Relaxed structures: WSeTe

Biaxial strain was applied to WSeTe in the (0001) plane. Positive strain is tensile. The atoms and the rest of the lattice relaxed, so that the only stress is the imposed one.

WSeTe (P-6m2), relaxed in LDA (VASP):
{"group": "P-6m2", "cell": {"a": 3.362, "c": 13.348}, "sites": [["Se", "2g", 0, 0, 0.3778], ["Te", "2h", "1/3", "2/3", 0.1391], ["W", "1a", 0, 0, 0], ["W", "1d", "1/3", "2/3", 0.5]]}

WSeTe (P-6m2), relaxed in rev-vdW-DF2 (CP2K):
{"group": "P-6m2", "cell": {"a": 3.448, "c": 13.774}, "sites": [["Se", "2g", 0, 0, 0.3807], ["Te", "2h", "1/3", "2/3", 0.1364], ["W", "1a", 0, 0, 0], ["W", "1d", "1/3", "2/3", 0.5]]}

WSeTe (P-6m2), -1.5% biaxial strain in the (0001) plane, relaxed in PBE+D3(BJ) (our DFT code):
{"group": "P-6m2", "cell": {"a": 3.333, "c": 13.367}, "sites": [["Se", "2g", 0, 0, 0.3754], ["Te", "2h", "1/3", "2/3", 0.1418], ["W", "1a", 0, 0, 0], ["W", "1d", "1/3", "2/3", 0.5]]}

WSeTe (P-6m2), -1.5% biaxial strain in the (0001) plane, relaxed in r2SCAN+D3(BJ) (our DFT code):
{"group": "P-6m2", "cell": {"a": 3.359, "c": 13.722}, "sites": [["Se", "2g", 0, 0, 0.3803], ["Te", "2h", "1/3", "2/3", 0.1363], ["W", "1a", 0, 0, 0], ["W", "1d", "1/3", "2/3", 0.5]]}

WSeTe (P-6m2), -1.5% biaxial strain in the (0001) plane, relaxed in rev-vdW-DF2 (CP2K):
{"group": "P-6m2", "cell": {"a": 3.396, "c": 13.873}, "sites": [["Se", "2g", 0, 0, 0.3803], ["Te", "2h", "1/3", "2/3", 0.137], ["W", "1a", 0, 0, 0], ["W", "1d", "1/3", "2/3", 0.5]]}

WSeTe (P-6m2), -0.75% biaxial strain in the (0001) plane, relaxed in PBE+D3(BJ) (our DFT code):
{"group": "P-6m2", "cell": {"a": 3.359, "c": 13.325}, "sites": [["Se", "2g", 0, 0, 0.3757], ["Te", "2h", "1/3", "2/3", 0.1414], ["W", "1a", 0, 0, 0], ["W", "1d", "1/3", "2/3", 0.5]]}

WSeTe (P-6m2), -0.75% biaxial strain in the (0001) plane, relaxed in r2SCAN+D3(BJ) (our DFT code):
{"group": "P-6m2", "cell": {"a": 3.384, "c": 13.677}, "sites": [["Se", "2g", 0, 0, 0.3805], ["Te", "2h", "1/3", "2/3", 0.136], ["W", "1a", 0, 0, 0], ["W", "1d", "1/3", "2/3", 0.5]]}

WSeTe (P-6m2), -0.75% biaxial strain in the (0001) plane, relaxed in rev-vdW-DF2 (CP2K):
{"group": "P-6m2", "cell": {"a": 3.422, "c": 13.822}, "sites": [["Se", "2g", 0, 0, 0.3805], ["Te", "2h", "1/3", "2/3", 0.1367], ["W", "1a", 0, 0, 0], ["W", "1d", "1/3", "2/3", 0.5]]}

WSeTe (P-6m2), +0.75% biaxial strain in the (0001) plane, relaxed in PBE+D3(BJ) (our DFT code):
{"group": "P-6m2", "cell": {"a": 3.41, "c": 13.243}, "sites": [["Se", "2g", 0, 0, 0.3763], ["Te", "2h", "1/3", "2/3", 0.1407], ["W", "1a", 0, 0, 0], ["W", "1d", "1/3", "2/3", 0.5]]}

WSeTe (P-6m2), +0.75% biaxial strain in the (0001) plane, relaxed in r2SCAN+D3(BJ) (our DFT code):
{"group": "P-6m2", "cell": {"a": 3.435, "c": 13.586}, "sites": [["Se", "2g", 0, 0, 0.3809], ["Te", "2h", "1/3", "2/3", 0.1353], ["W", "1a", 0, 0, 0], ["W", "1d", "1/3", "2/3", 0.5]]}

WSeTe (P-6m2), +0.75% biaxial strain in the (0001) plane, relaxed in rev-vdW-DF2 (CP2K):
{"group": "P-6m2", "cell": {"a": 3.473, "c": 13.719}, "sites": [["Se", "2g", 0, 0, 0.3808], ["Te", "2h", "1/3", "2/3", 0.1361], ["W", "1a", 0, 0, 0], ["W", "1d", "1/3", "2/3", 0.5]]}

WSeTe (P-6m2), +1.5% biaxial strain in the (0001) plane, relaxed in PBE+D3(BJ) (our DFT code):
{"group": "P-6m2", "cell": {"a": 3.435, "c": 13.203}, "sites": [["Se", "2g", 0, 0, 0.3766], ["Te", "2h", "1/3", "2/3", 0.1403], ["W", "1a", 0, 0, 0], ["W", "1d", "1/3", "2/3", 0.5]]}

WSeTe (P-6m2), +1.5% biaxial strain in the (0001) plane, relaxed in LDA (VASP):
{"group": "P-6m2", "cell": {"a": 3.413, "c": 13.249}, "sites": [["Se", "2g", 0, 0, 0.3782], ["Te", "2h", "1/3", "2/3", 0.1385], ["W", "1a", 0, 0, 0], ["W", "1d", "1/3", "2/3", 0.5]]}

WSeTe (P-6m2), +1.5% biaxial strain in the (0001) plane, relaxed in r2SCAN+D3(BJ) (our DFT code):
{"group": "P-6m2", "cell": {"a": 3.461, "c": 13.543}, "sites": [["Se", "2g", 0, 0, 0.3811], ["Te", "2h", "1/3", "2/3", 0.135], ["W", "1a", 0, 0, 0], ["W", "1d", "1/3", "2/3", 0.5]]}

WSeTe (P-6m2), +1.5% biaxial strain in the (0001) plane, relaxed in rev-vdW-DF2 (CP2K):
{"group": "P-6m2", "cell": {"a": 3.499, "c": 13.67}, "sites": [["Se", "2g", 0, 0, 0.381], ["Te", "2h", "1/3", "2/3", 0.1358], ["W", "1a", 0, 0, 0], ["W", "1d", "1/3", "2/3", 0.5]]}

WSeTe (P-6m2), +1.5% biaxial strain in the (0001) plane, other dimensions held, relaxed in PBE+D3(BJ) (our DFT code):
{"group": "P-6m2", "cell": {"a": 3.435, "c": 13.287}, "sites": [["Se", "2g", 0, 0, 0.3773], ["Te", "2h", "1/3", "2/3", 0.1395], ["W", "1a", 0, 0, 0], ["W", "1d", "1/3", "2/3", 0.5]]}

WSeTe (P-6m2), +1.5% biaxial strain in the (0001) plane, other dimensions held, relaxed in r2SCAN+D3(BJ) (our DFT code):
{"group": "P-6m2", "cell": {"a": 3.461, "c": 13.628}, "sites": [["Se", "2g", 0, 0, 0.3818], ["Te", "2h", "1/3", "2/3", 0.1342], ["W", "1a", 0, 0, 0], ["W", "1d", "1/3", "2/3", 0.5]]}

WSeTe (P-6m2), +1.5% biaxial strain in the (0001) plane, other dimensions held, relaxed in rev-vdW-DF2 (CP2K):
{"group": "P-6m2", "cell": {"a": 3.499, "c": 13.772}, "sites": [["Se", "2g", 0, 0, 0.3818], ["Te", "2h", "1/3", "2/3", 0.1349], ["W", "1a", 0, 0, 0], ["W", "1d", "1/3", "2/3", 0.5]]}
